Relaxed structures: HfSi2

One point defect at a time was put into HfSi2: Si vacancy (next to 4 Hf and 4 Si); Si vacancy (next to 6 Hf and 2 Si); Hf-on-Si antisite (next to 6 Hf and 2 Si). The perfect cell has 30 atoms. Its lattice was held, and the atoms relaxed.

A neutral Si vacancy (next to 4 Hf and 4 Si) in HfSi2 (Cmcm), 30-atom cell, relaxed in PBEsol (GPAW):
29
Lattice="-3.6593 0 -7.2851 7.3185 0 -3.6425 1.8296 -7.1961 3.6425" pbc="T T T"
Hf 3.659 -1.49 -8.196
Hf 1.864 -5.698 -6.38
Hf 5.48 -5.694 -6.365
Si 3.675 -3.594 -6.412
Si -1.793 -0.858 -6.382
Si 1.793 -0.858 -6.367
Si 5.486 -0.778 -6.369
Si 0.003 -6.368 -4.555
Si -1.786 -3.596 -4.586
Si 1.804 -3.602 -4.601
Si 5.489 -3.598 -4.553
Hf 3.661 -1.491 -4.552
Si 3.653 -6.432 -4.535
Hf 0.002 -1.489 -4.513
Si 3.62 -3.598 -2.751
Hf 1.83 -5.699 -2.732
Hf 5.498 -5.694 -2.742
Si 0.039 -3.598 -2.713
Si 7.302 -3.594 -2.694
Si 1.83 -0.772 -2.732
Si 5.492 -0.778 -2.737
Hf 3.657 -1.489 -0.951
Si 0.007 -6.432 -0.929
Si 3.656 -6.368 -0.909
Si 7.319 -6.385 -0.911
Si 1.856 -3.602 -0.862
Si 5.446 -3.596 -0.878
Hf -0.002 -1.491 -0.912
Hf 1.795 -5.698 0.916

A neutral Hf-on-Si antisite (next to 6 Hf and 2 Si) in HfSi2 (Cmcm), 30-atom cell, relaxed in r2SCAN (VASP):
30
Lattice="-3.6545 0 -7.2783 7.309 0 -3.6392 1.8273 -7.2977 3.6392" pbc="T T T"
Hf 3.665 -1.576 -8.211
Si -1.833 -0.591 -6.481
Si 0.001 -3.701 -6.422
Si 3.655 -3.657 -6.369
Si 1.829 -0.849 -6.362
Si 5.48 -0.849 -6.375
Hf 5.344 -5.803 -6.197
Si -1.866 -3.705 -4.565
Si 3.565 -6.591 -4.503
Hf 0 -5.779 -4.549
Si 1.866 -3.705 -4.533
Si 5.469 -3.644 -4.529
Hf 0 -1.609 -4.549
Hf 3.644 -1.576 -4.526
Si 7.307 -3.667 -2.751
Hf 5.482 -5.791 -2.729
Si -0.001 -3.701 -2.676
Si 3.656 -3.667 -2.707
Si 5.482 -0.799 -2.729
Hf 1.94 -5.808 -2.557
Si 1.833 -0.591 -2.617
Si 7.399 -6.591 -0.955
Si -0.056 -6.62 -0.912
Si 3.711 -6.62 -0.907
Si 1.827 -3.624 -0.91
Si 5.494 -3.644 -0.93
Hf 0.003 -1.55 -0.921
Hf 3.651 -1.55 -0.899
Hf 1.715 -5.808 0.737
Hf 5.619 -5.803 0.739

A neutral Hf-on-Si antisite (next to 6 Hf and 2 Si) in HfSi2 (Cmcm), 30-atom cell, relaxed in PBEsol (GPAW):
30
Lattice="-3.6593 0 -7.2851 7.3185 0 -3.6425 1.8296 -7.1961 3.6425" pbc="T T T"
Hf 3.67 -1.539 -8.218
Si -1.834 -0.618 -6.474
Si 0.002 -3.648 -6.434
Si 3.659 -3.602 -6.374
Si 1.832 -0.864 -6.368
Si 5.486 -0.864 -6.381
Hf 5.353 -5.732 -6.212
Hf 0 -5.71 -4.553
Si -1.875 -3.657 -4.57
Hf 0 -1.576 -4.553
Si 3.571 -6.465 -4.505
Si 1.875 -3.657 -4.536
Si 5.475 -3.593 -4.531
Hf 3.648 -1.539 -4.531
Si 7.316 -3.614 -2.758
Hf 5.489 -5.725 -2.732
Si -0.002 -3.648 -2.673
Si 3.662 -3.614 -2.706
Si 5.489 -0.815 -2.732
Hf 1.937 -5.74 -2.562
Si 1.834 -0.618 -2.632
Si 7.407 -6.465 -0.959
Si -0.058 -6.492 -0.915
Si 3.717 -6.492 -0.906
Si 1.83 -3.569 -0.911
Si 5.503 -3.593 -0.933
Hf 0.003 -1.51 -0.921
Hf 3.656 -1.51 -0.9
Hf 1.723 -5.74 0.741
Hf 5.625 -5.732 0.748
